Relaxed structures: Ca3GaAl2Sb

Films of Ca3GaAl2Sb with (100) faces were cut to different thicknesses. Each has the bulk's composition, and bare surfaces. Indices refer to the conventional cell of the ordered crystal (Imm2). The in-plane lattice was held at the bulk's, and all atoms relaxed.

The (100) surface of Ca3GaAl2Sb (Imm2), 4.3 Å film, relaxed in PBE:
14
Lattice="4.5742 0 0 0 19.1904 0 0 0 15.1538" pbc="T T F"
Al 0 10.879 5.783
Ca 2.287 13.226 6.275
Al 0 8.336 6.453
Ca 2.287 5.849 6.612
Ga 2.287 16.478 6.724
Ca 0 0.232 6.944
Sb 2.287 2.571 6.875
Ca 2.287 9.827 8.21
Sb 0 12.166 8.279
Ga 0 6.883 8.43
Ca 0 15.444 8.542
Al 2.287 17.932 8.701
Ca 0 3.631 8.879
Al 2.287 1.284 9.37

The (100) surface of Ca3GaAl2Sb (Imm2), 6.5 Å film, relaxed in PBE:
21
Lattice="4.5742 0 0 0 19.1904 0 0 0 17.3076" pbc="T T F"
Al 0 10.823 6.172
Sb 2.287 2.611 6.327
Ca 2.287 13.253 6.489
Ca 0 0.141 6.574
Ga 2.287 16.439 6.634
Ca 2.287 5.907 6.662
Al 0 8.366 7.192
Al 2.287 1.321 8.654
Ca 0 3.369 8.654
Ga 0 6.328 8.654
Ca 2.287 10.058 8.654
Sb 0 12.465 8.654
Ca 0 15.689 8.654
Al 2.287 18 8.654
Al 0 8.366 10.116
Ca 2.287 5.907 10.646
Ca 0 0.141 10.733
Ga 2.287 16.439 10.674
Ca 2.287 13.253 10.818
Sb 2.287 2.611 10.98
Al 0 10.823 11.136

The (100) surface of Ca3GaAl2Sb (Imm2), 8.6 Å film, relaxed in PBE:
28
Lattice="4.5742 0 0 0 19.1904 0 0 0 19.4614" pbc="T T F"
Al 0 10.89 6.014
Ca 2.287 13.229 6.324
Sb 2.287 2.587 6.487
Ca 2.287 5.959 6.678
Al 0 8.344 6.654
Ga 2.287 16.503 6.73
Ca 0 0.094 6.757
Ca 2.287 9.68 8.548
Sb 0 12.39 8.465
Ga 0 6.707 8.627
Ca 0 3.521 8.69
Ca 0 15.64 8.746
Al 2.287 1.262 8.781
Al 2.287 17.931 8.81
Ca 2.287 6.045 10.716
Al 0 8.336 10.651
Al 0 10.857 10.68
Ca 2.287 13.116 10.771
Ga 2.287 16.302 10.834
Ca 0 0.085 10.913
Sb 2.287 2.795 10.996
Ga 0 6.908 12.731
Ca 2.287 9.689 12.704
Ca 0 15.554 12.784
Al 2.287 17.939 12.807
Sb 0 12.183 12.975
Ca 0 3.633 13.137
Al 2.287 1.295 13.447

The (100) surface of Ca3GaAl2Sb (Imm2), 10.8 Å film, relaxed in PBE:
35
Lattice="4.5742 0 0 0 19.1904 0 0 0 21.6151" pbc="T T F"
Al 0 10.911 6.125
Sb 2.287 2.602 6.397
Ca 2.287 13.198 6.381
Ca 0 0.07 6.669
Ca 2.287 6.037 6.707
Al 0 8.386 6.739
Ga 2.287 16.459 6.66
Ca 0 3.535 8.547
Sb 0 12.356 8.602
Al 2.287 1.245 8.676
Ga 0 6.749 8.705
Ca 2.287 9.649 8.701
Ca 0 15.639 8.712
Al 2.287 17.917 8.726
Sb 2.287 2.89 10.808
Ca 2.287 6.077 10.808
Al 0 8.266 10.808
Al 0 10.802 10.808
Ca 2.287 13.176 10.808
Ga 2.287 16.367 10.808
Ca 0 19.156 10.808
Al 2.287 1.245 12.939
Ga 0 6.749 12.91
Ca 2.287 9.649 12.914
Ca 0 15.639 12.903
Al 2.287 17.917 12.889
Sb 0 12.356 13.013
Ca 0 3.535 13.068
Ca 0 0.07 14.946
Ca 2.287 6.037 14.908
Al 0 8.386 14.876
Ga 2.287 16.459 14.955
Sb 2.287 2.602 15.219
Ca 2.287 13.198 15.234
Al 0 10.911 15.49
